Crystal record: SrVGe2O7 (Cmcm)

The starting structure is that of SrVSi2O7 (Ama2), with Si replaced by Ge.

VASP relaxed the atoms and the lattice in PBE+U, with PBE PAW potentials (O, V_pv, Ge_d, Sr_sv), a 520 eV cutoff, Gaussian smearing of 0.05 eV, U = 3.25 eV on V d and 3×5×5 k-points along the computed cell's own vectors. r2SCAN was run once at that geometry, with no U, from the same starting spins. The spins are collinear and spin–orbit coupling is left out, so no moment has an orbital part. An atom's moment is the part within a sphere round it, so the atoms' moments needn't add up to the cell's. In a test, such moments on V to Ni lay typically 0.2 to 0.4 μB from measured ordered moments. In a test, a search of spin orders like the one below ended with antiparallel spins for three in four known antiferromagnets, and with parallel ones for seven in eight ferromagnets.

Computing times, on virtual CPUs of a shared Intel Xeon server
Method | k-points | Work | Runs | Total CPU time
PBE+U (VASP) | 3×5×5 | 1 cell of 22 atoms, relaxed | 4 | 2.4 h
r2SCAN (VASP) | 3×5×5 | 1 cell of 22 atoms, fixed geometry | 1 | 76 min
A total includes any relaxation, mostly from another method's geometry, and further runs for band edges, spin states, other properties or references, whose cells and meshes can differ.

The PBE+U formation energy is against the pure elements, each relaxed by the same method but with no U on V. It includes the fitted corrections of Wang et al. (2021) that the Materials Project uses: −0.687 eV for each O and −1.700 eV for each V. In a test on known compounds, such values lay typically 0.05 eV per atom from measured enthalpies, and over 0.18 in one case of ten. It doesn't show whether the crystal is stable against other compounds.

Property | Method and value
Net spin moment of the 22-atom cell | PBE+U gives 2.00 μB, r2SCAN gives 2.00 μB
Formation energy | PBE+U gives −2.460 eV/atom
Volume | PBE+U gives 14.38 Å³ per atom

In PBE+U the state given has parallel spins, and a gap at the computed k-points. Its spins started with sizes of 3 μB on V. The crystal was first relaxed from a start with parallel spins, and one other pattern of signs was then tried at that geometry. The first state is the one given. The other had antiparallel spins that cancel, and lay within 1 meV per atom of V of it, above or below. So small a difference leaves the true order open. The relaxation kept the symmetry of the atoms and their starting spins. Any distortions of under 0.02 Å were then averaged out. The crystal started in the space group Ama2 and ended in Cmcm.

The crystal is orthorhombic (Cmcm). Its 22-atom cell in POSCAR format:
SrVGe2O7
1.0
7.3431 0 0
0 7.7926 2.7639
0 -7.7926 2.7639
O V Ge Sr
14 2 4 2
Direct
0.5649 0.9345 0.6168
0.4351 0.6168 0.9345
0.9351 0.4086 0.091
0.0649 0.091 0.4086
0.75 0.3639 0.6615
0.25 0.0048 0.0206
0.0649 0.6168 0.9345
0.5649 0.4086 0.091
0.75 0.0206 0.0048
0.25 0.6615 0.3639
0 0.5127 0.5127
0.4351 0.091 0.4086
0.9351 0.9345 0.6168
0.5 0.5127 0.5127
0.25 0.8994 0.1261
0.75 0.1261 0.8994
0.5194 0.4024 0.623
0.9806 0.4024 0.623
0.0194 0.623 0.4024
0.4806 0.623 0.4024
0.25 0.2218 0.8036
0.75 0.8036 0.2218

Spin moments in μB, in the same order of atoms:
PBE+U: 0.00 0.00 0.00 0.00 0.00 −0.11 0.00 0.00 −0.11 0.00 0.00 0.00 0.00 0.00 1.07 1.07 0.00 0.00 0.00 0.00 0.00 0.00
r2SCAN: 0.00 0.00 0.00 0.00 0.00 −0.13 0.00 0.00 −0.13 0.00 0.00 0.00 0.00 0.00 1.05 1.05 0.00 0.00 0.00 0.00 0.00 0.00